Relaxed structures: Ga5AlN3P3

One point defect at a time was put into Ga5AlN3P3: Ga-on-Al antisite; Ga vacancy (site 3 of 5); Ga vacancy (site 5 of 5). The perfect cell has 48 atoms. Its lattice was held, and the atoms relaxed.

Ga5AlN3P3 (P3m1), relaxed in PBEsol:
{"group": "P3m1", "cell": {"a": 3.495, "c": 17.344}, "sites": [["Al", "1a", 0, 0, 0.8305], ["Ga", "1a", 0, 0, 0.1627], ["Ga", "1a", 0, 0, 0.4977], ["Ga", "1c", "2/3", "1/3", 0.3537], ["Ga", "1c", "2/3", "1/3", 0.6902], ["Ga", "1c", "2/3", "1/3", 0.97], ["N", "1a", 0, 0, 0.9391], ["N", "1c", "2/3", "1/3", 0.4665], ["N", "1c", "2/3", "1/3", 0.8036], ["P", "1a", 0, 0, 0.2964], ["P", "1a", 0, 0, 0.6335], ["P", "1c", "2/3", "1/3", 0.1062]]}

A neutral Ga-on-Al antisite in Ga5AlN3P3 (P3m1), 48-atom cell, relaxed in PBEsol:
{"group": "P3m1", "cell": {"a": 6.99, "c": 17.344}, "sites": [["Al", "3d", 0.1671, 0.3343, 0.1695], ["Ga", "1a", 0, 0, 0.03], ["Ga", "1a", 0, 0, 0.3097], ["Ga", "1a", 0, 0, 0.6465], ["Ga", "1c", "2/3", "1/3", 0.1695], ["Ga", "1c", "2/3", "1/3", 0.502], ["Ga", "1c", "2/3", "1/3", 0.8374], ["Ga", "3d", 0.0014, 0.5007, 0.3105], ["Ga", "3d", 0.0016, 0.5008, 0.0292], ["Ga", "3d", 0.1664, 0.3329, 0.837], ["Ga", "3d", 0.1665, 0.333, 0.5028], ["Ga", "3d", 0.5002, 0.0004, 0.6463], ["N", "1a", 0, 0, 0.1963], ["N", "1a", 0, 0, 0.5339], ["N", "1c", "2/3", "1/3", 0.0581], ["N", "3d", 0.0083, 0.5042, 0.1974], ["N", "3d", 0.1667, 0.3334, 0.0607], ["N", "3d", 0.5001, 0.0002, 0.5336], ["P", "1a", 0, 0, 0.8937], ["P", "1c", "2/3", "1/3", 0.3662], ["P", "1c", "2/3", "1/3", 0.7037], ["P", "3d", 0.0005, 0.5003, 0.8933], ["P", "3d", 0.1662, 0.3324, 0.3673], ["P", "3d", 0.1668, 0.3335, 0.7034]]}

A neutral Ga vacancy (site 3 of 5) in Ga5AlN3P3 (P3m1), 48-atom cell, spin-polarized, relaxed in PBEsol:
{"group": "P3m1", "cell": {"a": 6.99, "c": 17.344}, "sites": [["Al", "1c", "2/3", "1/3", 0.1695], ["Al", "3d", 0.1672, 0.3343, 0.1703], ["Ga", "1a", 0, 0, 0.0325], ["Ga", "1a", 0, 0, 0.3093], ["Ga", "1a", 0, 0, 0.6433], ["Ga", "1c", "2/3", "1/3", 0.8341], ["Ga", "3d", 0.0043, 0.5022, 0.6402], ["Ga", "3d", 0.1659, 0.3317, 0.8374], ["Ga", "3d", 0.1719, 0.3438, 0.5032], ["Ga", "3d", 0.5002, 0.0003, 0.0315], ["Ga", "3d", 0.5095, 0.019, 0.3088], ["N", "1a", 0, 0, 0.1957], ["N", "1a", 0, 0, 0.5322], ["N", "1c", "2/3", "1/3", 0.0607], ["N", "3d", 0.0381, 0.519, 0.5344], ["N", "3d", 0.1669, 0.3338, 0.0613], ["N", "3d", 0.5006, 0.0011, 0.1951], ["P", "1a", 0, 0, 0.8963], ["P", "1c", "2/3", "1/3", 0.3827], ["P", "1c", "2/3", "1/3", 0.7003], ["P", "3d", 0.1664, 0.3327, 0.7049], ["P", "3d", 0.1687, 0.3375, 0.3655], ["P", "3d", 0.5008, 0.0016, 0.8944]]}

A neutral Ga vacancy (site 5 of 5) in Ga5AlN3P3 (P3m1), 48-atom cell, spin-polarized, relaxed in PBEsol (doubtful: the result may have an error that comes from the set-up or the analysis):
{"group": "P3m1", "cell": {"a": 6.99, "c": 17.344}, "sites": [["Al", "1c", "2/3", "1/3", 0.167], ["Al", "3d", 0.1672, 0.3345, 0.1653], ["Ga", "1a", 0, 0, 0.3056], ["Ga", "1a", 0, 0, 0.6443], ["Ga", "1c", "2/3", "1/3", 0.5044], ["Ga", "1c", "2/3", "1/3", 0.8368], ["Ga", "3d", 0.0021, 0.5011, 0.6466], ["Ga", "3d", 0.0056, 0.5028, 0.0286], ["Ga", "3d", 0.1549, 0.3098, 0.8394], ["Ga", "3d", 0.1668, 0.3336, 0.5025], ["Ga", "3d", 0.5012, 0.0024, 0.3082], ["N", "1a", 0, 0, 0.194], ["N", "1a", 0, 0, 0.5324], ["N", "1c", "2/3", "1/3", 0.0586], ["N", "3d", 0.0012, 0.5006, 0.534], ["N", "3d", 0.1903, 0.3806, 0.061], ["N", "3d", 0.5027, 0.0053, 0.1977], ["P", "1a", 0, 0, 0.9149], ["P", "1c", "2/3", "1/3", 0.3697], ["P", "1c", "2/3", "1/3", 0.703], ["P", "3d", 0.0036, 0.5018, 0.8914], ["P", "3d", 0.1652, 0.3304, 0.7047], ["P", "3d", 0.1662, 0.3323, 0.3669]]}
